Relaxed structures: In2GaAs2Sb

In In2GaAs2Sb, one In atom in 10 was replaced by Cd, Hf or Pb. All runs used one cell of 30 atoms, in which the atoms and the lattice relaxed.

Cd substituting for In in In2GaAs2Sb (I-4m2), 1 in 10, relaxed in r2SCAN:
30
Lattice="-4.2274 -8.6443 0 8.4628 -4.3261 0 -2.1177 6.4852 9.3364" pbc="T T T"
Ga 4.259 -8.663 0.007
Ga 0.003 -8.646 0.004
Ga 8.438 -4.31 0.007
As 4.235 -10.809 1.333
As 0.012 -6.49 1.327
As 4.243 -6.476 1.3
As -0.009 -2.172 1.3
As 4.222 -2.157 1.327
In -2.113 -6.491 2.901
In 2.14 -6.499 2.891
In -2.114 -2.161 2.892
In 6.346 -2.157 2.901
In 2.093 -2.148 2.891
Sb 2.029 -8.647 4.636
Sb 2.117 -4.324 4.641
Sb 2.205 -0.001 4.636
Sb -2.135 -4.321 4.655
Sb -2.094 0 4.655
In -4.293 -4.331 6.449
In 0.064 0.01 6.449
In -0.002 -4.317 6.48
In 4.236 -4.331 6.48
Cd 4.231 -0.002 6.566
As -4.243 -2.177 7.995
As 4.232 -2.182 7.997
As 0.014 -2.144 7.995
As -0.001 2.161 7.996
As 4.229 2.179 7.997
Ga -2.136 2.133 9.334
Ga 2.134 2.19 9.334

Cd substituting for In in In2GaAs2Sb (I-4m2), 1 in 10, relaxed in PBEsol:
30
Lattice="-4.205 -8.6211 0 8.4135 -4.3123 0 -2.1042 6.4667 9.31" pbc="T T T"
Ga 0.001 -8.622 0.004
Ga 4.232 -8.64 0.011
Ga 8.389 -4.295 0.011
As 4.208 -10.778 1.332
As 0.011 -6.472 1.321
As 4.217 -6.458 1.292
As -0.009 -2.165 1.292
As 4.197 -2.15 1.321
In -2.099 -6.472 2.897
In 2.127 -6.483 2.886
In -2.103 -2.155 2.884
In 6.307 -2.15 2.897
In 2.081 -2.139 2.886
Sb 1.991 -8.623 4.626
Sb -2.129 -4.308 4.64
Sb 2.104 -4.311 4.623
Sb -2.077 -0.002 4.64
Sb 2.217 0 4.626
In -4.28 -4.32 6.428
In 0.074 0.01 6.428
In -0.004 -4.302 6.462
In 4.212 -4.321 6.462
Cd 4.206 -0.001 6.568
As -4.221 -2.174 7.969
As 4.207 -2.174 7.969
As 0.015 -2.136 7.969
As 0 2.155 7.967
As 4.205 2.173 7.969
Ga -2.121 2.126 9.309
Ga 2.12 2.185 9.309

Hf substituting for In in In2GaAs2Sb (I-4m2), 1 in 10, relaxed in r2SCAN:
30
Lattice="-4.3036 -8.6556 0 8.6079 -4.3282 0 -2.1521 6.4919 9.2613" pbc="T T T"
Ga 4.292 -8.663 0.011
Ga -4.291 -8.648 0.011
Ga 0.019 -4.338 0.009
Ga 4.285 -4.318 0.009
As 4.304 -10.82 1.324
As 0.001 -6.497 1.316
As 4.31 -6.492 1.313
As -0.006 -2.164 1.313
As 4.303 -2.158 1.316
In 2.159 -6.472 2.848
In 2.146 -2.183 2.848
In -2.149 -6.47 2.859
In -2.152 -2.164 2.872
In 6.454 -2.186 2.859
Sb 2.03 -8.653 4.624
Sb -2.22 -4.326 4.635
Sb 2.152 -4.328 4.627
Sb -2.083 -0.002 4.635
Sb 2.274 -0.003 4.624
In -4.384 -4.324 6.409
In -0.03 -4.311 6.367
In 4.335 -4.345 6.367
In 0.08 -0.004 6.409
Hf 4.304 0 6.496
As -4.306 -2.156 7.938
As 0.002 -2.171 7.938
As 4.306 -2.173 7.93
As 0 2.164 7.934
As 4.302 2.173 7.93
Ga -2.152 -2.164 9.256

Hf substituting for In in In2GaAs2Sb (I-4m2), 1 in 10, relaxed in PBEsol:
30
Lattice="-4.2784 -8.6185 0 8.5525 -4.3071 0 -2.137 6.4628 9.2339" pbc="T T T"
Ga -4.271 -8.604 0.011
Ga 4.268 -8.631 0.011
Ga 0.019 -4.325 0.007
Ga 4.256 -4.292 0.007
As 4.274 -10.771 1.33
As -0.001 -6.47 1.315
As 4.287 -6.462 1.301
As -0.012 -2.155 1.301
As 4.276 -2.146 1.315
In 2.151 -6.441 2.834
In 2.124 -2.176 2.834
In -2.136 -6.438 2.859
In -2.139 -2.155 2.865
In 6.411 -2.178 2.859
Sb 1.97 -8.609 4.603
Sb -2.233 -4.304 4.627
Sb 2.137 -4.308 4.609
Sb -2.045 -0.006 4.627
Sb 2.305 -0.007 4.603
In -0.041 -4.285 6.338
In 4.316 -4.331 6.338
In -4.399 -4.304 6.388
In 0.121 -0.006 6.388
Hf 4.277 0.001 6.511
As 0.006 -2.162 7.913
As 4.281 -2.181 7.907
As -4.284 -2.148 7.913
As 0 2.154 7.904
As 4.272 2.183 7.907
Ga -2.139 -2.155 9.227

Pb substituting for In in In2GaAs2Sb (I-4m2), 1 in 10, relaxed in r2SCAN:
30
Lattice="-4.331 -8.6894 0 8.653 -4.3402 0 -2.161 6.5148 9.2652" pbc="T T T"
Ga 4.304 -8.689 0.02
Ga 0.002 -4.358 0.016
Ga 4.322 -4.328 0.016
Ga 0.019 0.003 0.02
As 4.323 -10.858 1.329
As 0.002 -6.526 1.321
As 4.341 -6.501 1.314
As -0.017 -2.185 1.314
As 4.322 -2.16 1.321
In 2.171 -6.49 2.843
In 2.153 -2.196 2.843
In -2.16 -6.481 2.858
In -2.165 -2.173 2.884
In 6.484 -2.205 2.858
Sb 2.252 -8.688 4.554
Sb -2.164 -4.341 4.643
Sb 2.162 -4.343 4.625
Sb -2.165 -0.005 4.643
Sb 2.072 0.002 4.554
In -4.317 -4.359 6.418
In 4.318 -4.384 6.39
In 0.005 -4.302 6.39
In -0.012 0.013 6.418
Pb 4.327 0.002 6.373
As -4.328 -2.193 7.949
As -0.001 -2.153 7.949
As 4.315 -2.264 7.996
As 0.001 2.172 7.958
As 4.339 2.267 7.996
Ga -2.165 -2.173 9.264

Pb substituting for In in In2GaAs2Sb (I-4m2), 1 in 10, relaxed in PBEsol:
30
Lattice="-4.3218 -8.651 0 8.6343 -4.3209 0 -2.1563 6.4859 9.2154" pbc="T T T"
Ga 4.292 -8.646 0.017
Ga 0.004 -4.328 0.015
Ga 4.311 -4.319 0.015
Ga 0.022 -0.002 0.017
As 4.313 -10.81 1.318
As -0.004 -6.493 1.31
As 4.328 -6.477 1.315
As -0.014 -2.17 1.315
As 4.318 -2.154 1.31
In -2.157 -6.454 2.84
In 2.158 -6.456 2.828
In 2.157 -2.191 2.828
In 6.471 -2.193 2.84
In -2.16 -2.163 2.867
Sb 2.256 -8.647 4.536
Sb 2.058 0 4.536
Sb -2.166 -4.323 4.618
Sb 2.157 -4.324 4.606
Sb -2.154 -0.003 4.618
Pb 4.318 0.002 6.322
In 4.314 -4.354 6.352
In -4.303 -4.334 6.395
In 0 -4.293 6.352
In -0.017 0.008 6.395
As -4.317 -2.172 7.909
As -0.003 -2.155 7.909
As 4.308 -2.235 7.947
As 0.001 2.162 7.919
As 4.328 2.239 7.947
Ga -2.16 -2.163 9.214
